Relaxed structures: TaNb

Films of TaNb with (010) faces were cut to different thicknesses. Each has the bulk's composition, and bare surfaces. Indices refer to the conventional cell of the ordered crystal (Cmmm). On the cubic axes of the simpler crystal in which Nb and Ta aren't told apart, (010) is of the type {110}. The in-plane lattice was held at the bulk's, and all atoms relaxed.

The (010) surface of TaNb (Cmmm), 7.0 Å film, relaxed in PBEsol (GPAW):
6
Lattice="4.6291 0 0 0 3.2719 0 0 0 17.6458" pbc="T T F"
Nb 2.315 0 6.566
Ta 0 1.636 6.571
Ta 0 0 8.823
Nb 2.315 1.636 8.823
Nb 2.315 0 11.08
Ta 0 1.636 11.074

The (010) surface of TaNb (Cmmm), 11.6 Å film, relaxed in PBEsol (GPAW):
10
Lattice="4.6291 0 0 0 3.2719 0 0 0 22.2916" pbc="T T F"
Nb 2.315 0 6.61
Ta 0 1.636 6.585
Ta 0 0 8.815
Nb 2.315 1.636 8.828
Nb 2.315 0 11.146
Ta 0 1.636 11.146
Ta 0 0 13.477
Nb 2.315 1.636 13.463
Nb 2.315 0 15.681
Ta 0 1.636 15.706
